Relaxed structures: C2H6Cd

In C2H6Cd, every Cd atom was replaced by Mg, Zn or Hg. Each began in the structure of C2H6Cd, and the atoms and the lattice relaxed within its symmetry.

C2H6Cd (P21/c), relaxed in vdW-DF3-opt2 (Quantum ESPRESSO):
{"group": "P2_1/c", "cell": {"a": 7.133, "b": 7.62, "c": 7.699, "beta": 117.35}, "sites": [["C", "4e", 0.0531, 0.0799, 0.7928], ["C", "4e", 0.4784, 0.6861, 0.1566], ["Cd", "4e", 0.2653, 0.6171, 0.4756], ["H", "4e", 0.0722, 0.2016, 0.8778], ["H", "4e", 0.0855, 0.1098, 0.6684], ["H", "4e", 0.1109, 0.5312, 0.765], ["H", "4e", 0.3873, 0.57, 0.1606], ["H", "4e", 0.4149, 0.1451, 0.4041], ["H", "4e", 0.4257, 0.2363, 0.1936]]}

C2H6Cd (P21/c), relaxed in r2SCAN+rVV10 (our DFT code):
{"group": "P2_1/c", "cell": {"a": 6.937, "b": 7.435, "c": 7.793, "beta": 117.53}, "sites": [["C", "4e", 0.0522, 0.1031, 0.7992], ["C", "4e", 0.4614, 0.6887, 0.1642], ["Cd", "4e", 0.2588, 0.6029, 0.483], ["H", "4e", 0.0637, 0.2258, 0.8808], ["H", "4e", 0.0995, 0.1355, 0.687], ["H", "4e", 0.116, 0.5554, 0.7711], ["H", "4e", 0.3591, 0.5753, 0.1603], ["H", "4e", 0.4243, 0.1417, 0.386], ["H", "4e", 0.4472, 0.2372, 0.1874]]}

C2H6Mg (P21/c), relaxed in vdW-DF3-opt2 (Quantum ESPRESSO):
{"group": "P2_1/c", "cell": {"a": 6.796, "b": 7.513, "c": 6.528, "beta": 114.91}, "sites": [["C", "4e", 0.0335, 0.0393, 0.773], ["C", "4e", 0.4576, 0.7083, 0.1907], ["H", "4e", 0.0661, 0.1048, 0.6388], ["H", "4e", 0.0939, 0.1161, 0.9322], ["H", "4e", 0.1359, 0.0083, 0.2838], ["H", "4e", 0.4285, 0.1771, 0.7645], ["H", "4e", 0.4776, 0.1236, 0.1547], ["H", "4e", 0.4983, 0.1238, 0.4241], ["Mg", "4e", 0.2097, 0.7141, 0.3401]]}

C2H6Mg (P21/c), relaxed in r2SCAN+rVV10 (our DFT code):
{"group": "P2_1/c", "cell": {"a": 6.911, "b": 7.459, "c": 6.523, "beta": 116.44}, "sites": [["C", "4e", 0.0325, 0.0393, 0.7734], ["C", "4e", 0.453, 0.7075, 0.2054], ["H", "4e", 0.0661, 0.1053, 0.6431], ["H", "4e", 0.0889, 0.1158, 0.9324], ["H", "4e", 0.1344, 0.0084, 0.2908], ["H", "4e", 0.4335, 0.1797, 0.7496], ["H", "4e", 0.4828, 0.1254, 0.1379], ["H", "4e", 0.4946, 0.6205, 0.0945], ["Mg", "4e", 0.2084, 0.715, 0.3483]]}

C2H6Zn (P21/c), relaxed in HSE06+D3 (VASP) (doubtful: two programs disagree under rVV10):
{"group": "P2_1/c", "cell": {"a": 7.279, "b": 7.167, "c": 8.056, "beta": 121.09}, "sites": [["C", "4e", 0.0741, 0.1002, 0.8281], ["C", "4e", 0.4245, 0.6938, 0.157], ["H", "4e", 0.0848, 0.2227, 0.9136], ["H", "4e", 0.0938, 0.5567, 0.7586], ["H", "4e", 0.1259, 0.1424, 0.7281], ["H", "4e", 0.3239, 0.5757, 0.1461], ["H", "4e", 0.4611, 0.1446, 0.3826], ["H", "4e", 0.4851, 0.2407, 0.1923], ["Zn", "4e", 0.2489, 0.604, 0.4914]]}

C2H6Zn (P21/c), relaxed in vdW-DF3-opt2 (Quantum ESPRESSO):
{"group": "P2_1/c", "cell": {"a": 6.913, "b": 7.097, "c": 7.899, "beta": 119.28}, "sites": [["C", "4e", 0.0678, 0.101, 0.8211], ["C", "4e", 0.4351, 0.6952, 0.1474], ["H", "4e", 0.0853, 0.2301, 0.9063], ["H", "4e", 0.1082, 0.556, 0.7526], ["H", "4e", 0.1117, 0.1376, 0.7078], ["H", "4e", 0.3267, 0.577, 0.1401], ["H", "4e", 0.4477, 0.1417, 0.3988], ["H", "4e", 0.4682, 0.2428, 0.2], ["Zn", "4e", 0.2542, 0.6013, 0.4838]]}

C2H6Hg (P21/c), relaxed in vdW-DF3-opt2 (Quantum ESPRESSO):
{"group": "P2_1/c", "cell": {"a": 7.236, "b": 7.866, "c": 7.641, "beta": 117.56}, "sites": [["C", "4e", 0.0563, 0.0589, 0.7911], ["C", "4e", 0.4965, 0.6903, 0.1445], ["H", "4e", 0.0762, 0.177, 0.8768], ["H", "4e", 0.0775, 0.0889, 0.6599], ["H", "4e", 0.1029, 0.5087, 0.7582], ["H", "4e", 0.401, 0.2406, 0.2067], ["H", "4e", 0.4067, 0.1525, 0.4261], ["H", "4e", 0.4138, 0.5765, 0.1574], ["Hg", "4e", 0.2772, 0.6243, 0.4695]]}

C2H6Hg (P21/c), relaxed in r2SCAN+rVV10 (our DFT code):
{"group": "P2_1/c", "cell": {"a": 7.123, "b": 7.667, "c": 7.607, "beta": 116.82}, "sites": [["C", "4e", 0.058, 0.0676, 0.7941], ["C", "4e", 0.4897, 0.6876, 0.148], ["H", "4e", 0.0736, 0.1869, 0.8783], ["H", "4e", 0.0842, 0.0994, 0.6668], ["H", "4e", 0.1015, 0.5164, 0.758], ["H", "4e", 0.4032, 0.5723, 0.1548], ["H", "4e", 0.407, 0.1499, 0.4163], ["H", "4e", 0.4144, 0.236, 0.2031], ["Hg", "4e", 0.276, 0.6205, 0.4728]]}

C2H6Zn (P21/c), held on the lattice of C2H6Cd, relaxed in r2SCAN+D3(BJ) (our DFT code) (doubtful: two programs disagree under rVV10):
{"group": "P2_1/c", "cell": {"a": 6.987, "b": 7.472, "c": 7.79, "beta": 117.87}, "sites": [["C", "4e", 0.0563, 0.0826, 0.808], ["C", "4e", 0.4406, 0.7181, 0.1427], ["H", "4e", 0.0727, 0.2059, 0.8893], ["H", "4e", 0.0909, 0.115, 0.6884], ["H", "4e", 0.1121, 0.5375, 0.7554], ["H", "4e", 0.3443, 0.609, 0.1567], ["H", "4e", 0.4544, 0.229, 0.7127], ["H", "4e", 0.4572, 0.161, 0.4148], ["Zn", "4e", 0.2489, 0.6008, 0.4735]]}

C2H6Zn (P21/c), held on the lattice of C2H6Cd, relaxed in vdW-DF3-opt2 (Quantum ESPRESSO):
{"group": "P2_1/c", "cell": {"a": 7.126, "b": 7.582, "c": 7.761, "beta": 117.37}, "sites": [["C", "4e", 0.0575, 0.0702, 0.804], ["C", "4e", 0.4497, 0.7159, 0.1339], ["H", "4e", 0.0774, 0.1946, 0.8856], ["H", "4e", 0.083, 0.0998, 0.6765], ["H", "4e", 0.1074, 0.5233, 0.75], ["H", "4e", 0.3606, 0.6065, 0.1572], ["H", "4e", 0.4392, 0.2292, 0.7231], ["H", "4e", 0.4571, 0.1594, 0.434], ["Zn", "4e", 0.2538, 0.6074, 0.4683]]}

C2H6Zn (P21/c), held on the lattice of C2H6Cd, relaxed in r2SCAN+rVV10 (our DFT code):
{"group": "P2_1/c", "cell": {"a": 6.945, "b": 7.444, "c": 7.752, "beta": 117.38}, "sites": [["C", "4e", 0.0594, 0.0859, 0.8106], ["C", "4e", 0.4373, 0.7163, 0.1444], ["H", "4e", 0.0723, 0.2086, 0.8933], ["H", "4e", 0.0992, 0.1211, 0.6936], ["H", "4e", 0.1094, 0.5401, 0.7566], ["H", "4e", 0.3381, 0.6055, 0.1527], ["H", "4e", 0.4545, 0.1613, 0.4095], ["H", "4e", 0.4631, 0.2324, 0.7089], ["Zn", "4e", 0.2495, 0.5997, 0.4756]]}
